Relaxed structures: NiPtCuAl3

Hydrostatic pressure was applied to NiPtCuAl3. The atoms and the lattice relaxed at each pressure.

NiPtCuAl3 (Pmm2), unstable to distortion according to a learned potential, relaxed in SG4 (VASP):
{"group": "Pmm2", "cell": {"a": 4.193, "b": 4.203, "c": 5.387}, "sites": [["Al", "1b", 0, 0.5, 0.2529], ["Al", "1b", 0, 0.5, 0.7441], ["Al", "1c", 0.5, 0, 0.7397], ["Cu", "1a", 0, 0, 0.4946], ["Ni", "1c", 0.5, 0, 0.2734], ["Pt", "1a", 0, 0, 0.9954]]}

NiPtCuAl3 (Pmm2), unstable to distortion according to a learned potential, relaxed in AM05 (SIESTA):
{"group": "Pmm2", "cell": {"a": 4.192, "b": 4.216, "c": 5.408}, "sites": [["Al", "1b", 0, 0.5, 0.2542], ["Al", "1b", 0, 0.5, 0.7443], ["Al", "1c", 0.5, 0, 0.7388], ["Cu", "1a", 0, 0, 0.4934], ["Ni", "1c", 0.5, 0, 0.2734], ["Pt", "1a", 0, 0, 0.9959]]}

NiPtCuAl3 (Pmm2), at 2.5 GPa, relaxed in r2SCAN (VASP):
{"group": "Pmm2", "cell": {"a": 4.172, "b": 4.174, "c": 5.388}, "sites": [["Al", "1b", 0, 0.5, 0.2617], ["Al", "1c", 0.5, 0, 0.2571], ["Al", "1c", 0.5, 0, 0.747], ["Cu", "1a", 0, 0, 0.5053], ["Ni", "1b", 0, 0.5, 0.7236], ["Pt", "1a", 0, 0, 0.0053]]}

NiPtCuAl3 (Pmm2), at 2.5 GPa, relaxed in SG4 (VASP):
{"group": "Pmm2", "cell": {"a": 4.156, "b": 4.169, "c": 5.375}, "sites": [["Al", "1b", 0, 0.5, 0.2537], ["Al", "1b", 0, 0.5, 0.7438], ["Al", "1c", 0.5, 0, 0.7386], ["Cu", "1a", 0, 0, 0.495], ["Ni", "1c", 0.5, 0, 0.2733], ["Pt", "1a", 0, 0, 0.9957]]}

NiPtCuAl3 (Pmm2), at 2.5 GPa, relaxed in AM05 (SIESTA):
{"group": "Pmm2", "cell": {"a": 4.153, "b": 4.181, "c": 5.396}, "sites": [["Al", "1b", 0, 0.5, 0.2551], ["Al", "1b", 0, 0.5, 0.7442], ["Al", "1c", 0.5, 0, 0.7378], ["Cu", "1a", 0, 0, 0.4939], ["Ni", "1c", 0.5, 0, 0.2726], ["Pt", "1a", 0, 0, 0.9964]]}

NiPtCuAl3 (Pmm2), at 5 GPa, relaxed in r2SCAN (VASP):
{"group": "Pmm2", "cell": {"a": 4.14, "b": 4.141, "c": 5.377}, "sites": [["Al", "1b", 0, 0.5, 0.2539], ["Al", "1b", 0, 0.5, 0.7426], ["Al", "1c", 0.5, 0, 0.7373], ["Cu", "1a", 0, 0, 0.495], ["Ni", "1c", 0.5, 0, 0.2761], ["Pt", "1a", 0, 0, 0.9951]]}

NiPtCuAl3 (Pmm2), at 5 GPa, relaxed in SG4 (VASP):
{"group": "Pmm2", "cell": {"a": 4.123, "b": 4.138, "c": 5.363}, "sites": [["Al", "1b", 0, 0.5, 0.2545], ["Al", "1b", 0, 0.5, 0.7435], ["Al", "1c", 0.5, 0, 0.7376], ["Cu", "1a", 0, 0, 0.4953], ["Ni", "1c", 0.5, 0, 0.2732], ["Pt", "1a", 0, 0, 0.996]]}

NiPtCuAl3 (Pmm2), at 5 GPa, relaxed in AM05 (SIESTA):
{"group": "Pmm2", "cell": {"a": 4.12, "b": 4.149, "c": 5.386}, "sites": [["Al", "1b", 0, 0.5, 0.2556], ["Al", "1b", 0, 0.5, 0.7437], ["Al", "1c", 0.5, 0, 0.7371], ["Cu", "1a", 0, 0, 0.4942], ["Ni", "1c", 0.5, 0, 0.273], ["Pt", "1a", 0, 0, 0.9965]]}

NiPtCuAl3 (Pmm2), at 7.5 GPa, relaxed in r2SCAN (VASP):
{"group": "Pmm2", "cell": {"a": 4.108, "b": 4.112, "c": 5.367}, "sites": [["Al", "1b", 0, 0.5, 0.2546], ["Al", "1b", 0, 0.5, 0.7424], ["Al", "1c", 0.5, 0, 0.7364], ["Cu", "1a", 0, 0, 0.4954], ["Ni", "1c", 0.5, 0, 0.2758], ["Pt", "1a", 0, 0, 0.9954]]}

NiPtCuAl3 (Pmm2), at 7.5 GPa, relaxed in SG4 (VASP):
{"group": "Pmm2", "cell": {"a": 4.092, "b": 4.109, "c": 5.353}, "sites": [["Al", "1b", 0, 0.5, 0.2552], ["Al", "1b", 0, 0.5, 0.7431], ["Al", "1c", 0.5, 0, 0.7368], ["Cu", "1a", 0, 0, 0.4956], ["Ni", "1c", 0.5, 0, 0.2731], ["Pt", "1a", 0, 0, 0.9962]]}

NiPtCuAl3 (Pmm2), at 7.5 GPa, relaxed in AM05 (SIESTA):
{"group": "Pmm2", "cell": {"a": 4.086, "b": 4.118, "c": 5.378}, "sites": [["Al", "1b", 0, 0.5, 0.2561], ["Al", "1b", 0, 0.5, 0.7432], ["Al", "1c", 0.5, 0, 0.7363], ["Cu", "1a", 0, 0, 0.4944], ["Ni", "1c", 0.5, 0, 0.2734], ["Pt", "1a", 0, 0, 0.9966]]}
